Computed properties of Mn2FeSi (Fm-3m)

This crystal was built from Co2FeSi (Fm-3m) by replacing Co by Mn.

How was it computed?
We optimised the atoms and lattice with plane-wave PBE in VASP, keeping the symmetry. For comparison we relaxed it with the machine-learned potential SevenNet-l3i5.

Computing times, on virtual CPUs of a shared server
Method | k-points | One run
PBE (VASP) | 12×12×12 | 2.7 min on 1 CPU
r2SCAN (VASP) | 12×12×12 | 5.1 min on 2 CPUs
SevenNet-l3i5 | n/a | under 1 s on 1 CPU
One run is the wall time to compute the 4-atom cell from scratch, at fixed geometry with those k-points, plus any analysis of its bands, orbitals and charges, which differs between methods.

The formation energy's elemental references include antiferromagnetic fcc Mn. The plasma energy is the unscreened one, from the bands' slopes on the Fermi surface, which was sampled on a fine grid of its own, and not on the k-mesh. It is not the plasmon's energy, which is shifted by transitions between bands. Among metals that have been measured, Drude fits to optical data mostly come within 10% of such values for simple and noble metals. They are up to about 40% lower for transition metals and their compounds, and lower still for strongly correlated ones. Bulk Mn2FeSi was computed with parallel spins. At its relaxed geometry under PBE, the lower of two antiparallel starts ends about 30 meV per magnetic atom lower, so the moment, gap and stability given are not the ground state's.

Where are the atoms?
The crystal is cubic (Fm-3m). Its primitive cell in POSCAR format:
Mn2FeSi
1.0
0 2.7988 2.7988
2.7988 0 2.7988
2.7988 2.7988 0
Si Fe Mn
1 1 2
Direct
0.5 0.5 0.5
0 0 0
0.75 0.75 0.75
0.25 0.25 0.25

What does the calculation predict?
Property | Method and value
Formation energy (eV/atom) | PBE gives −0.281, SevenNet-l3i5 gives −0.294
Spin moment per atom (μB) | PBE gives 0.54
Volume per atom (Å³) | PBE gives 10.96, SevenNet-l3i5 gives 10.98
Drude plasma energy (mean over directions), in eV | PBE gives 3.28

It has no band gap in PBE, and the states at the Fermi level are mainly Mn d. r2SCAN in the program VASP disagrees on the spin moment per atom, giving 2.04 μB.

What has been measured?
A sample of this composition has been made, with a cell that fits F-43m (Trecha et al., 2026).

What is known of its stability?
At 0 K, PBE finds no imaginary vibration at the zone centre.